Relaxed structures: La2NiCuSi4

One point defect at a time was put into La2NiCuSi4: Cu-on-Si antisite (site 1 of 4); Si-on-Ni antisite. The perfect cell has 32 atoms. Its lattice was held, and the atoms relaxed.

La2NiCuSi4 (Amm2), relaxed in r2SCAN+rVV10:
{"group": "Amm2", "cell": {"a": 4.101, "b": 4.234, "c": 16.74}, "sites": [["Cu", "2b", 0.5, 0, 0.4305], ["La", "2a", 0, 0, 0.9993], ["La", "2b", 0.5, 0, 0.213], ["Ni", "2a", 0, 0, 0.7916], ["Si", "2a", 0, 0, 0.3552], ["Si", "2a", 0, 0, 0.6508], ["Si", "2b", 0.5, 0, 0.5722], ["Si", "2b", 0.5, 0, 0.8557]]}

A neutral Cu-on-Si antisite (site 1 of 4) in La2NiCuSi4 (Amm2), 32-atom cell, relaxed in r2SCAN:
32
Lattice="0 8.5012 0 -8.2194 -4.2506 0 4.1097 2.1253 8.3917" pbc="T T T"
La 0 0 0.013
La 0 4.251 0.014
Cu -6.227 -2.128 1.172
Cu -6.15 2.125 1.165
Cu -2.07 2.126 1.165
Cu -1.993 6.378 1.172
Cu -4.11 -2.125 2.438
Si -6.11 -0.026 2.424
Si -2.104 -0.022 2.425
Si -4.11 2.125 2.406
Si -0.041 2.125 2.425
Si -6.116 4.273 2.425
Si -2.109 4.277 2.424
Si 0.041 6.377 2.425
Ni 0 0 3.475
Ni 0 4.251 3.472
Ni -4.106 0.119 3.563
Ni -4.113 4.132 3.563
La -2.05 2.127 4.818
La 2.054 2.127 4.79
La -2.054 6.375 4.79
La 2.05 6.375 4.818
Si 0 0 5.85
Si 0 4.251 5.846
Si -4.108 -0.011 5.874
Si -4.111 4.261 5.874
Si -2.038 0 7.202
Si 2.052 4.25 7.175
Si -2.052 4.252 7.175
Si 2.038 8.502 7.202
La -0.002 2.143 8.376
La 0.002 6.358 8.376

A neutral Cu-on-Si antisite (site 1 of 4) in La2NiCuSi4 (Amm2), 32-atom cell, relaxed in PBEsol:
32
Lattice="0 8.3848 0 -8.1768 -4.1924 0 4.0884 2.0962 8.3059" pbc="T T T"
La 0 0 0.007
La 0 4.192 0.005
Cu -6.19 -2.098 1.156
Cu -6.12 2.096 1.152
Cu -2.057 2.097 1.152
Cu -1.987 6.29 1.156
Cu -4.088 -2.096 2.411
Si -6.081 -0.027 2.396
Si -2.092 -0.023 2.396
Si -4.088 2.096 2.381
Si -0.039 2.096 2.405
Si -6.085 4.216 2.396
Si -2.096 4.219 2.396
Si 0.039 6.289 2.405
Ni 0 0 3.447
Ni 0 4.192 3.445
Ni -4.086 0.108 3.532
Ni -4.091 4.085 3.532
La 2.046 2.097 4.743
La -2.046 6.288 4.743
La -2.041 2.097 4.768
La 2.041 6.288 4.768
Si -4.087 -0.011 5.82
Si 0 0 5.785
Si -4.09 4.203 5.82
Si 0 4.192 5.783
Si -2.027 0 7.127
Si -2.038 4.192 7.107
Si 2.038 4.193 7.107
Si 2.027 8.384 7.127
La -0.002 2.111 8.285
La 0.002 6.274 8.285

A neutral Cu-on-Si antisite (site 1 of 4) in La2NiCuSi4 (Amm2), 32-atom cell, relaxed in r2SCAN+rVV10:
32
Lattice="0 8.4675 0 -8.2013 -4.2338 0 4.1007 2.1169 8.3702" pbc="T T T"
La 0 0 0.012
La 0 4.234 0.012
Cu -6.211 -2.119 1.169
Cu -6.136 2.117 1.161
Cu -2.065 2.117 1.161
Cu -1.991 6.353 1.169
Cu -4.101 -2.117 2.431
Si -6.097 -0.026 2.417
Si -2.099 -0.022 2.418
Si -4.101 2.117 2.4
Si -0.041 2.116 2.419
Si -6.102 4.255 2.418
Si -2.104 4.259 2.417
Si 0.041 6.351 2.419
Ni 0 0 3.469
Ni 0 4.234 3.465
Ni -4.098 0.115 3.555
Ni -4.104 4.119 3.555
La -2.045 2.118 4.805
La 2.051 2.118 4.776
La -2.051 6.349 4.776
La 2.045 6.349 4.805
Si 0 0 5.835
Si 0 4.234 5.831
Si -4.099 -0.011 5.861
Si -4.102 4.245 5.861
Si -2.033 -0.001 7.184
Si -2.047 4.235 7.158
Si 2.047 4.233 7.158
Si 2.033 8.468 7.184
La -0.002 2.133 8.354
La 0.002 6.334 8.354

A neutral Si-on-Ni antisite in La2NiCuSi4 (Amm2), 32-atom cell, relaxed in r2SCAN:
32
Lattice="0 8.5012 0 -8.2194 -4.2506 0 4.1097 2.1253 8.3917" pbc="T T T"
Cu -6.151 -2.123 1.183
Cu -6.156 2.123 1.18
Cu -2.069 2.123 1.183
Cu -2.063 6.378 1.18
Si -6.295 0.001 2.364
Si -1.925 -0.001 2.364
Si 0 2.125 2.432
Si -4.115 2.297 2.412
Si -6.122 4.249 2.405
Si -2.098 4.252 2.405
Si -4.104 6.205 2.412
Si 0 6.376 2.438
Si -4.11 0 3.526
Ni -0.051 4.248 3.505
Ni 0.051 8.504 3.505
Ni -4.11 4.251 3.583
La -2.064 2.112 4.807
La 2.064 2.138 4.807
La -2.057 6.388 4.815
La 2.057 6.364 4.815
Si -0.041 4.24 5.857
Si -4.11 4.251 5.9
Si 0.041 8.512 5.857
Si -4.11 0 6.003
Si -2.003 0.015 7.181
Si -2.06 4.232 7.187
Si 2.003 4.236 7.181
Si 2.06 8.52 7.187
La 0 6.376 8.31
La 0 2.125 8.371
La -4.071 6.377 8.38
La 4.071 6.375 8.38

A neutral Si-on-Ni antisite in La2NiCuSi4 (Amm2), 32-atom cell, relaxed in PBEsol:
32
Lattice="0 8.3848 0 -8.1768 -4.1924 0 4.0884 2.0962 8.3059" pbc="T T T"
Cu -6.121 -2.092 1.165
Cu -6.126 2.092 1.16
Cu -2.056 2.092 1.165
Cu -2.051 6.293 1.16
Si -6.255 0.002 2.336
Si -1.922 -0.002 2.336
Si 0 2.096 2.409
Si -4.094 2.243 2.379
Si -6.099 4.191 2.38
Si -2.077 4.194 2.38
Si -4.083 6.142 2.379
Si 0 6.289 2.416
Si -4.088 0 3.52
Ni -4.088 4.192 3.543
Ni -0.046 4.19 3.479
Ni 0.046 8.387 3.479
La -2.058 2.079 4.756
La 2.058 2.114 4.756
La -2.051 6.305 4.765
La 2.051 6.272 4.765
Si -4.088 4.192 5.837
Si -0.039 4.182 5.795
Si 0.039 8.395 5.795
Si -4.088 0 5.96
Si -1.991 0.016 7.115
Si -2.049 4.173 7.114
Si 1.991 4.176 7.115
Si 2.049 8.404 7.114
La 0 6.289 8.228
La 0 2.096 8.276
La -4.052 6.289 8.288
La 4.052 6.288 8.288

A neutral Si-on-Ni antisite in La2NiCuSi4 (Amm2), 32-atom cell, relaxed in r2SCAN+rVV10:
32
Lattice="0 8.4675 0 -8.2013 -4.2338 0 4.1007 2.1169 8.3702" pbc="T T T"
Cu -6.138 -2.115 1.178
Cu -6.143 2.114 1.175
Cu -2.064 2.115 1.178
Cu -2.058 6.353 1.175
Si -6.281 0.001 2.357
Si -1.921 -0.001 2.357
Si 0 2.117 2.425
Si -4.106 2.284 2.404
Si -6.11 4.232 2.398
Si -2.092 4.235 2.398
Si -4.095 6.183 2.404
Si 0 6.351 2.432
Si -4.101 0 3.521
Ni -0.05 4.231 3.499
Ni 0.05 8.47 3.499
Ni -4.101 4.234 3.575
La -2.06 2.104 4.794
La 2.06 2.13 4.794
La 2.053 6.338 4.803
La -2.053 6.363 4.803
Si -0.04 4.223 5.843
Si 0.04 8.479 5.843
Si -4.101 4.234 5.886
Si -4.101 0 5.989
Si -1.999 0.016 7.164
Si -2.055 4.215 7.169
Si 1.999 4.218 7.164
Si 2.055 8.486 7.169
La 0 2.117 8.35
La 0 6.351 8.289
La 4.062 6.35 8.357
La -4.062 6.351 8.357
